Relaxed structures: PbSn4Se5

A uniaxial stress strained PbSn4Se5 along [100]. Positive strain is tensile. Indices refer to the conventional cell of the ordered crystal (I4/mmm). On the cubic axes of the simpler crystal in which Sn and Pb aren't told apart, [100] is of the type <110>. The atoms and the rest of the lattice relaxed, so that the only stress is the imposed one.

PbSn4Se5 (I4/mmm), relaxed in LAK (VASP):
{"group": "I4/mmm", "cell": {"a": 4.385, "c": 31.687}, "sites": [["Pb", "2a", 0, 0, 0], ["Se", "2b", 0, 0, 0.5], ["Se", "4e", 0, 0, 0.1041], ["Se", "4e", 0, 0, 0.307], ["Sn", "4e", 0, 0, 0.1938], ["Sn", "4e", 0, 0, 0.3968]]}

PbSn4Se5 (I4/mmm), -2.4% uniaxial strain along [100], relaxed in PBE (VASP):
{"group": "Immm", "cell": {"a": 4.203, "b": 4.373, "c": 30.478}, "sites": [["Pb", "2a", 0, 0, 0], ["Se", "2c", 0, 0, 0.5], ["Se", "4i", 0, 0, 0.1021], ["Se", "4i", 0, 0, 0.3006], ["Sn", "4i", 0, 0, 0.2003], ["Sn", "4i", 0, 0, 0.3992]]}

PbSn4Se5 (I4/mmm), -1.2% uniaxial strain along [100], relaxed in PBE (VASP):
{"group": "Immm", "cell": {"a": 4.254, "b": 4.336, "c": 30.473}, "sites": [["Pb", "2a", 0, 0, 0], ["Se", "2c", 0, 0, 0.5], ["Se", "4i", 0, 0, 0.102], ["Se", "4i", 0, 0, 0.3003], ["Sn", "4i", 0, 0, 0.2004], ["Sn", "4i", 0, 0, 0.3993]]}

PbSn4Se5 (I4/mmm), +1.2% uniaxial strain along [100], relaxed in PBE (VASP):
{"group": "Immm", "cell": {"a": 4.277, "b": 4.358, "c": 30.444}, "sites": [["Pb", "2a", 0, 0, 0], ["Se", "2c", 0, 0, 0.5], ["Se", "4i", 0, 0, 0.102], ["Se", "4i", 0, 0, 0.3003], ["Sn", "4i", 0, 0, 0.2003], ["Sn", "4i", 0, 0, 0.3993]]}

PbSn4Se5 (I4/mmm), +2.4% uniaxial strain along [100], relaxed in PBE (VASP):
{"group": "Immm", "cell": {"a": 4.244, "b": 4.409, "c": 30.429}, "sites": [["Pb", "2a", 0, 0, 0], ["Se", "2c", 0, 0, 0.5], ["Se", "4i", 0, 0, 0.1021], ["Se", "4i", 0, 0, 0.3005], ["Sn", "4i", 0, 0, 0.2002], ["Sn", "4i", 0, 0, 0.3992]]}

PbSn4Se5 (I4/mmm), +2.4% uniaxial strain along [100], relaxed in LAK (VASP):
{"group": "Immm", "cell": {"a": 4.336, "b": 4.49, "c": 31.63}, "sites": [["Pb", "2a", 0, 0, 0], ["Se", "2c", 0, 0, 0.5], ["Se", "4i", 0, 0, 0.104], ["Se", "4i", 0, 0, 0.3069], ["Sn", "4i", 0, 0, 0.1937], ["Sn", "4i", 0, 0, 0.3968]]}

PbSn4Se5 (I4/mmm), +2.4% uniaxial strain along [100], other dimensions held, relaxed in PBE (VASP):
{"group": "Immm", "cell": {"a": 4.306, "b": 4.409, "c": 30.461}, "sites": [["Pb", "2a", 0, 0, 0], ["Se", "2c", 0, 0, 0.5], ["Se", "4i", 0, 0, 0.102], ["Se", "4i", 0, 0, 0.3004], ["Sn", "4i", 0, 0, 0.2002], ["Sn", "4i", 0, 0, 0.3992]]}
